Relaxed structures: Cu2CdSnS4

Biaxial strain was applied to Cu2CdSnS4 in the (001) plane. Positive strain is tensile. The atoms and the rest of the lattice relaxed, so that the only stress is the imposed one.

Cu2CdSnS4 (I-42m), relaxed in PBE+D3 (CP2K):
{"group": "I-42m", "cell": {"a": 5.595, "c": 10.924}, "sites": [["Cd", "2a", 0, 0, 0], ["Cu", "4d", 0, 0.5, 0.25], ["S", "8i", 0.2439, 0.2439, 0.3585], ["Sn", "2b", 0, 0, 0.5]]}

Cu2CdSnS4 (I-42m), -2.4% biaxial strain in the (001) plane, relaxed in r2SCAN (VASP):
{"group": "I-42m", "cell": {"a": 5.451, "c": 11.228}, "sites": [["Cd", "2a", 0, 0, 0], ["Cu", "4d", 0, 0.5, 0.25], ["S", "8i", 0.2419, 0.2419, 0.361], ["Sn", "2b", 0, 0, 0.5]]}

Cu2CdSnS4 (I-42m), -2.4% biaxial strain in the (001) plane, relaxed in PBEsol (GPAW):
{"group": "I-42m", "cell": {"a": 5.403, "c": 11.195}, "sites": [["Cd", "2a", 0, 0, 0], ["Cu", "4d", 0, 0.5, 0.25], ["S", "8i", 0.2444, 0.2444, 0.3601], ["Sn", "2b", 0, 0, 0.5]]}

Cu2CdSnS4 (I-42m), -2.4% biaxial strain in the (001) plane, relaxed in PBE+D3 (CP2K):
{"group": "I-42m", "cell": {"a": 5.462, "c": 11.273}, "sites": [["Cd", "2a", 0, 0, 0], ["Cu", "4d", 0, 0.5, 0.25], ["S", "8i", 0.2446, 0.2446, 0.3594], ["Sn", "2b", 0, 0, 0.5]]}

Cu2CdSnS4 (I-42m), -1.2% biaxial strain in the (001) plane, relaxed in r2SCAN (VASP):
{"group": "I-42m", "cell": {"a": 5.518, "c": 11.055}, "sites": [["Cd", "2a", 0, 0, 0], ["Cu", "4d", 0, 0.5, 0.25], ["S", "8i", 0.2415, 0.2415, 0.3606], ["Sn", "2b", 0, 0, 0.5]]}

Cu2CdSnS4 (I-42m), -1.2% biaxial strain in the (001) plane, relaxed in PBEsol (GPAW):
{"group": "I-42m", "cell": {"a": 5.47, "c": 11.018}, "sites": [["Cd", "2a", 0, 0, 0], ["Cu", "4d", 0, 0.5, 0.25], ["S", "8i", 0.2441, 0.2441, 0.3597], ["Sn", "2b", 0, 0, 0.5]]}

Cu2CdSnS4 (I-42m), -1.2% biaxial strain in the (001) plane, relaxed in PBE+D3 (CP2K):
{"group": "I-42m", "cell": {"a": 5.53, "c": 11.096}, "sites": [["Cd", "2a", 0, 0, 0], ["Cu", "4d", 0, 0.5, 0.25], ["S", "8i", 0.2442, 0.2442, 0.3589], ["Sn", "2b", 0, 0, 0.5]]}

Cu2CdSnS4 (I-42m), +1.2% biaxial strain in the (001) plane, relaxed in r2SCAN (VASP):
{"group": "I-42m", "cell": {"a": 5.652, "c": 10.704}, "sites": [["Cd", "2a", 0, 0, 0], ["Cu", "4d", 0, 0.5, 0.25], ["S", "8i", 0.2408, 0.2408, 0.3599], ["Sn", "2b", 0, 0, 0.5]]}

Cu2CdSnS4 (I-42m), +1.2% biaxial strain in the (001) plane, relaxed in PBEsol (GPAW):
{"group": "I-42m", "cell": {"a": 5.603, "c": 10.662}, "sites": [["Cd", "2a", 0, 0, 0], ["Cu", "4d", 0, 0.5, 0.25], ["S", "8i", 0.2434, 0.2434, 0.3588], ["Sn", "2b", 0, 0, 0.5]]}

Cu2CdSnS4 (I-42m), +1.2% biaxial strain in the (001) plane, relaxed in PBE+D3 (CP2K):
{"group": "I-42m", "cell": {"a": 5.664, "c": 10.739}, "sites": [["Cd", "2a", 0, 0, 0], ["Cu", "4d", 0, 0.5, 0.25], ["S", "8i", 0.2435, 0.2435, 0.358], ["Sn", "2b", 0, 0, 0.5]]}

Cu2CdSnS4 (I-42m), +2.4% biaxial strain in the (001) plane, relaxed in r2SCAN (VASP):
{"group": "I-42m", "cell": {"a": 5.719, "c": 10.526}, "sites": [["Cd", "2a", 0, 0, 0], ["Cu", "4d", 0, 0.5, 0.25], ["S", "8i", 0.2405, 0.2405, 0.3595], ["Sn", "2b", 0, 0, 0.5]]}

Cu2CdSnS4 (I-42m), +2.4% biaxial strain in the (001) plane, relaxed in PBEsol (GPAW):
{"group": "I-42m", "cell": {"a": 5.669, "c": 10.482}, "sites": [["Cd", "2a", 0, 0, 0], ["Cu", "4d", 0, 0.5, 0.25], ["S", "8i", 0.2431, 0.2431, 0.3583], ["Sn", "2b", 0, 0, 0.5]]}

Cu2CdSnS4 (I-42m), +2.4% biaxial strain in the (001) plane, relaxed in PBE+D3 (CP2K):
{"group": "I-42m", "cell": {"a": 5.731, "c": 10.559}, "sites": [["Cd", "2a", 0, 0, 0], ["Cu", "4d", 0, 0.5, 0.25], ["S", "8i", 0.2432, 0.2432, 0.3575], ["Sn", "2b", 0, 0, 0.5]]}

Cu2CdSnS4 (I-42m), +2.4% biaxial strain in the (001) plane, other dimensions held, relaxed in r2SCAN (VASP):
{"group": "I-42m", "cell": {"a": 5.719, "c": 10.883}, "sites": [["Cd", "2a", 0, 0, 0], ["Cu", "4d", 0, 0.5, 0.25], ["S", "8i", 0.2401, 0.2401, 0.3608], ["Sn", "2b", 0, 0, 0.5]]}

Cu2CdSnS4 (I-42m), +2.4% biaxial strain in the (001) plane, other dimensions held, relaxed in PBEsol (GPAW):
{"group": "I-42m", "cell": {"a": 5.669, "c": 10.84}, "sites": [["Cd", "2a", 0, 0, 0], ["Cu", "4d", 0, 0.5, 0.25], ["S", "8i", 0.2428, 0.2428, 0.3594], ["Sn", "2b", 0, 0, 0.5]]}

Cu2CdSnS4 (I-42m), +2.4% biaxial strain in the (001) plane, other dimensions held, relaxed in PBE+D3 (CP2K):
{"group": "I-42m", "cell": {"a": 5.731, "c": 10.929}, "sites": [["Cd", "2a", 0, 0, 0], ["Cu", "4d", 0, 0.5, 0.25], ["S", "8i", 0.2432, 0.2432, 0.3585], ["Sn", "2b", 0, 0, 0.5]]}
